Relaxed structures: Na5ReO6

One point defect at a time was put into Na5ReO6: O vacancy (site 2 of 2); Na vacancy (site 1 of 3); Na vacancy (site 3 of 3). The perfect cell has 36 atoms. Its lattice was held, and the atoms relaxed.

Na5ReO6 (C2/m), relaxed in PBE (VASP):
{"group": "C2/m", "cell": {"a": 5.746, "b": 9.841, "c": 5.669, "beta": 110.85}, "sites": [["Na", "2d", 0, 0.5, 0.5], ["Na", "4g", 0, 0.3334, 0], ["Na", "4h", 0, 0.1705, 0.5], ["O", "4i", 0.2033, 0, 0.7978], ["O", "8j", 0.208, 0.1382, 0.2141], ["Re", "2a", 0, 0, 0]]}

A neutral O vacancy (site 2 of 2) in Na5ReO6 (C2/m), 36-atom cell, spin-polarized, relaxed in PBE (VASP):
35
Lattice="-0.8643 -4.9206 -5.296 -0.8643 4.9206 -5.296 7.7552 0 -5.3103" pbc="T T T"
Na 2.08 -0.016 -13.087
O 3.265 -1.386 -11.712
O 5.606 -0.007 -11.697
O 3.241 1.381 -11.708
Na 4.104 -3.244 -10.621
Na 6.731 -1.711 -10.558
Na 1.134 -1.563 -10.607
Re 4.036 0.001 -10.589
Na 6.881 1.654 -10.649
Na 4.048 3.257 -10.561
Na 1.195 1.604 -10.475
O 5.34 -4.889 -9.571
O -0.921 -1.371 -9.454
O 2.467 -0.017 -9.49
O 4.808 -1.375 -9.443
O 4.827 1.355 -9.444
Na 5.888 -3.241 -7.955
Na 3.105 -1.773 -8.04
Na 3.008 1.728 -7.98
Na 0.158 3.214 -7.974
Na 5.857 3.25 -7.99
Na 5.735 -0.028 -7.853
Na -0.019 0.092 -7.895
O 7.019 -1.371 -6.486
O 3.455 -0.159 -6.453
O 6.966 1.382 -6.508
O 0.729 -4.847 -6.428
O 1.288 1.399 -6.449
Re 2.168 0.196 -5.166
O 0.478 -0.199 -4.515
O -0.066 -3.516 -4.188
O 2.865 -1.316 -4.097
O 2.844 1.488 -3.999
Na 0.774 1.543 -2.793
Re 0.019 0.005 -0.028

A neutral Na vacancy (site 1 of 3) in Na5ReO6 (C2/m), 36-atom cell, spin-polarized, relaxed in PBE (VASP):
35
Lattice="-0.8643 -4.9206 -5.296 -0.8643 4.9206 -5.296 7.7552 0 -5.3103" pbc="T T T"
O 3.298 -1.356 -11.73
O 3.228 1.339 -11.728
O 5.59 0.04 -11.636
Na 3.976 -3.275 -10.565
Re 3.983 -0.018 -10.594
Na 1.145 1.634 -10.597
O 5.318 -4.881 -9.571
O 4.769 -1.357 -9.46
O 2.482 0.069 -9.47
O -0.938 1.339 -9.466
O 4.81 1.379 -9.473
Na 0.393 -0.066 -8.163
Na 5.886 -3.266 -7.956
Na 0.102 -3.162 -8.022
Na 3.004 -1.716 -7.972
Na 5.886 0.004 -7.956
Na 5.886 3.271 -7.956
Na 3.051 1.759 -7.875
Na 0.149 3.205 -7.926
Na 2.761 4.854 -7.735
O 7.004 -1.357 -6.452
O 1.233 1.293 -6.464
O 0.671 -4.851 -6.427
O 1.259 -1.394 -6.431
O 3.582 -0.006 -6.37
O 6.963 1.379 -6.439
Na -0.855 -1.633 -5.307
Na 4.872 -1.633 -5.294
Re 2.009 0.037 -5.301
Na -0.822 1.646 -5.333
Re -0.829 4.903 -5.303
O 2.759 -1.394 -4.17
O 0.436 -0.006 -4.231
O -0.144 3.564 -4.167
O 2.785 1.293 -4.138

A neutral Na vacancy (site 3 of 3) in Na5ReO6 (C2/m), 36-atom cell, spin-polarized, relaxed in PBE (VASP):
{"group": "C2/m", "cell": {"a": 10.732, "b": 9.841, "c": 9.399, "beta": 115.13}, "sites": [["Na", "4g", 0, 0.1644, 0], ["Na", "4h", 0, 0.1742, 0.5], ["Na", "4i", 0.17, 0, 0.824], ["Na", "8j", 0.1576, 0.3375, 0.3339], ["Na", "8j", 0.1661, 0.3299, 0.8325], ["O", "4i", 0.0033, 0.5, 0.8012], ["O", "4i", 0.1676, 0, 0.1332], ["O", "4i", 0.1693, 0, 0.5375], ["O", "8j", 0.0216, 0.1348, 0.2649], ["O", "8j", 0.1405, 0.3609, 0.0697], ["O", "8j", 0.2001, 0.357, 0.6025], ["Re", "2b", 0, 0.5, 0], ["Re", "4i", 0.1743, 0, 0.3377]]}
